Relaxed structures: BaB6

Films of BaB6 with (110) faces were cut to different thicknesses. Each has the bulk's composition, and bare surfaces. The in-plane lattice was held at the bulk's, and all atoms relaxed.

The (110) surface of BaB6 (Pm-3m), 6.0 Å film, relaxed in PBEsol:
14
Lattice="4.2408 0 0 0 5.9975 0 0 0 17.7752" pbc="T T F"
B 2.12 0.803 6.585
B 2.12 5.194 6.585
Ba 0 2.999 7.251
B 0.843 0 7.419
B 3.398 0 7.419
B 2.12 0.842 8.345
B 2.12 5.156 8.345
B 2.12 2.157 9.43
B 2.12 3.841 9.43
B 0.843 2.999 10.356
B 3.398 2.999 10.356
Ba 0 0 10.524
B 2.12 2.195 11.19
B 2.12 3.802 11.19

The (110) surface of BaB6 (Pm-3m), 6.0 Å film, relaxed in r2SCAN:
14
Lattice="4.2673 0 0 0 6.0348 0 0 0 17.7752" pbc="T T F"
B 2.134 0.799 6.588
B 2.134 5.235 6.588
Ba 0 3.017 7.188
B 0.849 0 7.415
B 3.419 0 7.415
B 2.134 0.839 8.352
B 2.134 5.196 8.352
B 2.134 2.179 9.423
B 2.134 3.856 9.423
B 0.849 3.017 10.36
B 3.419 3.017 10.36
Ba 0 0 10.588
B 2.134 2.218 11.187
B 2.134 3.817 11.187

The (110) surface of BaB6 (Pm-3m), 9.0 Å film, relaxed in PBEsol:
21
Lattice="4.2408 0 0 0 5.9975 0 0 0 20.7771" pbc="T T F"
B 2.12 0.799 6.572
B 2.12 5.199 6.572
Ba 0 2.999 7.277
B 0.845 0 7.404
B 3.396 0 7.404
B 2.12 0.854 8.341
B 2.12 5.143 8.341
B 2.12 2.124 9.506
B 2.12 3.874 9.506
Ba 0 0 10.389
B 0.863 2.999 10.389
B 3.378 2.999 10.389
B 2.12 2.124 11.271
B 2.12 3.874 11.271
B 2.12 0.854 12.436
B 2.12 5.143 12.436
B 0.845 0 13.373
B 3.396 0 13.373
Ba 0 2.999 13.5
B 2.12 0.799 14.205
B 2.12 5.199 14.205

The (110) surface of BaB6 (Pm-3m), 9.0 Å film, relaxed in r2SCAN:
21
Lattice="4.2673 0 0 0 6.0348 0 0 0 20.7771" pbc="T T F"
B 2.134 0.796 6.565
B 2.134 5.239 6.565
Ba 0 3.017 7.205
B 0.852 0 7.387
B 3.416 0 7.387
B 2.134 0.852 8.338
B 2.134 5.183 8.338
B 2.134 2.142 9.504
B 2.134 3.893 9.504
Ba 0 0 10.389
B 0.871 3.017 10.389
B 3.396 3.017 10.389
B 2.134 2.142 11.273
B 2.134 3.893 11.273
B 2.134 0.852 12.439
B 2.134 5.183 12.439
B 0.852 0 13.39
B 3.416 0 13.39
Ba 0 3.017 13.572
B 2.134 0.796 14.212
B 2.134 5.239 14.212

The (110) surface of BaB6 (Pm-3m), 12.0 Å film, relaxed in PBEsol:
28
Lattice="4.2408 0 0 0 5.9975 0 0 0 23.779" pbc="T T F"
B 2.12 0.798 6.577
B 2.12 5.2 6.577
Ba 0 2.999 7.273
B 0.845 0 7.408
B 3.396 0 7.408
B 2.12 0.852 8.348
B 2.12 5.145 8.348
B 2.12 2.123 9.505
B 2.12 3.875 9.505
Ba 0 0 10.406
B 0.866 2.999 10.383
B 3.375 2.999 10.383
B 2.12 2.114 11.272
B 2.12 3.884 11.272
B 2.12 0.885 12.507
B 2.12 5.113 12.507
B 0.866 0 13.396
B 3.375 0 13.396
Ba 0 2.999 13.373
B 2.12 0.876 14.274
B 2.12 5.121 14.274
B 2.12 2.146 15.431
B 2.12 3.851 15.431
B 0.845 2.999 16.371
B 3.396 2.999 16.371
Ba 0 0 16.506
B 2.12 2.201 17.202
B 2.12 3.796 17.202

The (110) surface of BaB6 (Pm-3m), 12.0 Å film, relaxed in r2SCAN:
28
Lattice="4.2673 0 0 0 6.0348 0 0 0 23.779" pbc="T T F"
B 2.134 0.794 6.559
B 2.134 5.241 6.559
Ba 0 3.017 7.195
B 0.852 0 7.378
B 3.415 0 7.378
B 2.134 0.85 8.337
B 2.134 5.185 8.337
B 2.134 2.139 9.493
B 2.134 3.895 9.493
Ba 0 0 10.4
B 0.875 3.017 10.371
B 3.392 3.017 10.371
B 2.134 2.131 11.265
B 2.134 3.904 11.265
B 2.134 0.887 12.514
B 2.134 5.148 12.514
B 0.875 0 13.408
B 3.392 0 13.408
Ba 0 3.017 13.379
B 2.134 0.878 14.286
B 2.134 5.157 14.286
B 2.134 2.168 15.442
B 2.134 3.867 15.442
B 0.852 3.017 16.401
B 3.415 3.017 16.401
Ba 0 0 16.584
B 2.134 2.224 17.22
B 2.134 3.811 17.22

The (110) surface of BaB6 (Pm-3m), 15.0 Å film, relaxed in PBEsol:
35
Lattice="4.2408 0 0 0 5.9975 0 0 0 26.7809" pbc="T T F"
B 2.12 0.798 6.576
B 2.12 5.2 6.576
Ba 0 2.999 7.287
B 0.845 0 7.408
B 3.396 0 7.408
B 2.12 0.854 8.346
B 2.12 5.144 8.346
B 2.12 2.123 9.507
B 2.12 3.875 9.507
Ba 0 0 10.406
B 0.866 2.999 10.385
B 3.375 2.999 10.385
B 2.12 2.114 11.274
B 2.12 3.884 11.274
B 2.12 0.886 12.506
B 2.12 5.112 12.506
B 0.869 0 13.39
B 3.372 0 13.39
Ba 0 2.999 13.39
B 2.12 0.886 14.275
B 2.12 5.112 14.275
B 2.12 2.114 15.507
B 2.12 3.884 15.507
Ba 0 0 16.375
B 0.866 2.999 16.396
B 3.375 2.999 16.396
B 2.12 2.123 17.274
B 2.12 3.875 17.274
B 2.12 0.854 18.435
B 2.12 5.144 18.435
B 0.845 0 19.373
B 3.396 0 19.373
Ba 0 2.999 19.493
B 2.12 0.798 20.205
B 2.12 5.2 20.205

The (110) surface of BaB6 (Pm-3m), 15.0 Å film, relaxed in r2SCAN:
35
Lattice="4.2673 0 0 0 6.0348 0 0 0 26.7809" pbc="T T F"
B 2.134 0.794 6.551
B 2.134 5.241 6.551
Ba 0 3.017 7.191
B 0.852 0 7.37
B 3.415 0 7.37
B 2.134 0.85 8.329
B 2.134 5.185 8.329
B 2.134 2.14 9.486
B 2.134 3.895 9.486
Ba 0 0 10.389
B 0.875 3.017 10.365
B 3.392 3.017 10.365
B 2.134 2.131 11.258
B 2.134 3.904 11.258
B 2.134 0.888 12.503
B 2.134 5.146 12.503
B 0.879 0 13.39
B 3.389 0 13.39
Ba 0 3.017 13.39
B 2.134 0.888 14.278
B 2.134 5.146 14.278
B 2.134 2.131 15.523
B 2.134 3.904 15.523
Ba 0 0 16.392
B 0.875 3.017 16.416
B 3.392 3.017 16.416
B 2.134 2.14 17.295
B 2.134 3.895 17.295
B 2.134 0.85 18.452
B 2.134 5.185 18.452
B 0.852 0 19.411
B 3.415 0 19.411
Ba 0 3.017 19.59
B 2.134 0.794 20.23
B 2.134 5.241 20.23
